Crystal record: RbNa3Ga4H4 (Pm)

This crystal was built from KGaH (R-3m) by replacing 25% of the K by Rb in an ordered pattern, then replacing K by Na. Relaxed with r2SCAN (GPAW) in place of r2SCAN (VASP), this cell has proportions that differ by 5%, so its geometry is uncertain.

We optimised the atoms and lattice with plane-wave r2SCAN in VASP, keeping the symmetry. For comparison we relaxed it with PBEsol (VASP) and the machine-learned potential SevenNet-0.

Computing times, on virtual CPUs of a shared Intel Xeon server
Method | k-points | One run
r2SCAN (VASP) | 5×4×3 | not given
r2SCAN (GPAW) | 5×4×3 | 2.7 min on 2 CPUs
PBEsol (VASP) | 5×4×3 | not given
v2-sregTM (VASP) | 5×4×3 | not given
SevenNet-0 | n/a | under 1 s on 1 CPU
One run is the wall time to compute the 12-atom cell from scratch, at fixed geometry with those k-points, plus any analysis of its bands, orbitals and charges, which differs between methods.

The crystal is monoclinic (Pm). Its primitive cell in fractional coordinates:
a, b, c = 4.52, 7.192, 7.768 Å; α, β, γ = 109.41°, 90°, 90°
H 0.5 0.7004 0.7821
H 0 0.7205 0.2305
H 0 0.2536 0.7751
H 0.5 0.2941 0.2309
Rb 0.5 0.3212 0.6057
Na 0 0.2555 0.0727
Na 0 0.7463 0.9299
Na 0.5 0.7468 0.3954
Ga 0.5 0.9435 0.8159
Ga 0 0.9765 0.3224
Ga 0 0.0018 0.6705
Ga 0.5 0.0397 0.1689

Rb has 4 H at 2.61 to 2.85 Å.

At 0 K, SevenNet-0 finds no imaginary vibration in a supercell of 24 atoms.

Formation energy (eV/atom): r2SCAN gives −0.197, PBEsol gives −0.141, SevenNet-0 gives −0.182
Volume per atom (Å³): r2SCAN gives 19.85, PBEsol gives 19.52, SevenNet-0 gives 20.82
Bulk modulus (GPa): SevenNet-0 gives 14

It has no band gap in r2SCAN. In GPAW, r2SCAN gives a volume per atom of 19.33 Å³. The hybrid M05-2X in the program VASP has no result, as it ends with partly filled bands, in which exact exchange at long range can trap a run.